Relaxed structures: Ta3CN2

Films of Ta3CN2 with (010) faces were cut to different thicknesses. Each has the bulk's composition, and bare surfaces. Indices refer to the conventional cell of the ordered crystal (Cm). On the hexagonal axes of the simpler crystal in which C and N aren't told apart, (010) is of the type {11-20}. The in-plane lattice was held at the bulk's, and all atoms relaxed.

Ta3CN2 (Cm), relaxed in PBEsol:
{"group": "Cm", "cell": {"a": 7.676, "b": 2.958, "c": 5.862, "beta": 102.65}, "sites": [["C", "2a", 0.2216, 0, 0.5565], ["N", "2a", 0.0559, 0.5, 0.891], ["N", "2a", 0.3891, 0.5, 0.2192], ["Ta", "2a", 0.0007, 0.5, 0.5006], ["Ta", "2a", 0.1672, 0, 0.1675], ["Ta", "2a", 0.3321, 0.5, 0.8319]]}

The (010) surface of Ta3CN2 (Cm), 4.4 Å film, relaxed in PBEsol:
18
Lattice="5.862 -0.0001 0 -1.6814 7.4898 0 0 0 15.9575" pbc="T T F"
Ta 2.783 0.047 6.593
C 2.2 2.058 6.608
Ta 4.206 2.59 6.597
Ta -0.205 5.037 6.603
N 3.667 4.528 6.68
N -0.856 6.982 6.658
N 4.38 0.832 7.979
Ta 0.721 1.236 7.979
N -0.093 3.321 7.979
Ta 2.104 3.733 7.979
C 1.325 5.83 7.979
Ta 3.507 6.228 7.979
C 2.2 2.058 9.35
N 3.667 4.528 9.278
N -0.856 6.982 9.3
Ta 2.783 0.047 9.365
Ta 4.206 2.59 9.361
Ta -0.205 5.037 9.355

The (010) surface of Ta3CN2 (Cm), 5.9 Å film, relaxed in PBEsol:
24
Lattice="5.862 -0.0001 0 -1.6814 7.4898 0 0 0 17.4362" pbc="T T F"
Ta 2.796 0.049 6.586
C 2.224 2.045 6.636
Ta 4.194 2.586 6.612
Ta -0.231 5.046 6.648
N 3.665 4.517 6.742
N -0.833 6.983 6.676
N 4.39 0.832 7.879
Ta 0.706 1.247 7.936
C 1.303 5.829 7.934
N -0.105 3.325 7.984
Ta 2.089 3.742 7.979
Ta 3.491 6.24 7.97
C 2.144 2.084 9.502
Ta 4.332 2.495 9.466
Ta -0.135 4.992 9.5
N -0.945 7.07 9.453
Ta 1.248 7.487 9.457
N 3.55 4.577 9.557
N 4.506 0.772 10.694
Ta 0.61 1.301 10.788
N 0.007 3.239 10.761
C 1.384 5.79 10.8
Ta 3.354 6.331 10.824
Ta 1.955 3.794 10.85

The (010) surface of Ta3CN2 (Cm), 7.4 Å film, relaxed in PBEsol:
30
Lattice="5.862 -0.0001 0 -1.6814 7.4898 0 0 0 18.9149" pbc="T T F"
Ta 2.784 0.045 6.596
C 2.224 2.046 6.632
Ta 4.2 2.581 6.611
Ta -0.222 5.049 6.626
N 3.676 4.511 6.729
N -0.838 6.982 6.684
N 4.387 0.833 7.927
C 1.311 5.826 7.932
Ta 0.704 1.25 7.967
N -0.094 3.323 7.986
Ta 2.093 3.742 7.986
Ta 3.49 6.236 7.984
Ta 2.932 0.002 9.457
C 2.103 2.09 9.457
Ta 4.325 2.495 9.457
N 3.535 4.599 9.457
Ta -0.132 4.988 9.457
N -0.97 7.08 9.457
Ta 0.704 1.25 10.948
N -0.094 3.323 10.929
Ta 2.093 3.742 10.929
Ta 3.49 6.236 10.931
N 4.387 0.833 10.987
C 1.311 5.826 10.983
N 3.676 4.511 12.186
N -0.838 6.982 12.231
Ta 2.784 0.045 12.319
C 2.224 2.046 12.282
Ta 4.2 2.581 12.304
Ta -0.222 5.049 12.288

The (010) surface of Ta3CN2 (Cm), 8.9 Å film, relaxed in PBEsol:
36
Lattice="5.862 -0.0001 0 -1.6814 7.4898 0 0 0 20.3937" pbc="T T F"
Ta 2.791 0.045 6.583
C 2.227 2.046 6.639
Ta 4.199 2.584 6.609
Ta -0.227 5.047 6.633
N 3.67 4.511 6.737
N -0.834 6.982 6.682
N 4.388 0.833 7.911
C 1.315 5.823 7.912
Ta 0.708 1.25 7.954
N -0.097 3.323 7.985
Ta 2.095 3.735 7.988
Ta 3.494 6.235 7.979
Ta 2.929 0.005 9.451
C 2.116 2.09 9.459
Ta 4.319 2.496 9.471
N 3.541 4.589 9.487
Ta -0.141 4.995 9.48
N -0.958 7.075 9.455
N 4.382 0.844 10.907
Ta 0.7 1.25 10.914
N -0.118 3.33 10.938
Ta 2.088 3.75 10.943
C 1.275 5.835 10.935
Ta 3.479 6.241 10.923
Ta 4.334 2.49 12.414
Ta -0.133 4.995 12.439
N -0.938 7.068 12.409
Ta 1.254 7.48 12.406
C 2.155 2.078 12.482
N 3.548 4.578 12.483
N 4.511 0.766 13.657
N 0.006 3.237 13.712
Ta 0.613 1.302 13.761
Ta 1.95 3.79 13.811
C 1.386 5.791 13.755
Ta 3.358 6.329 13.785
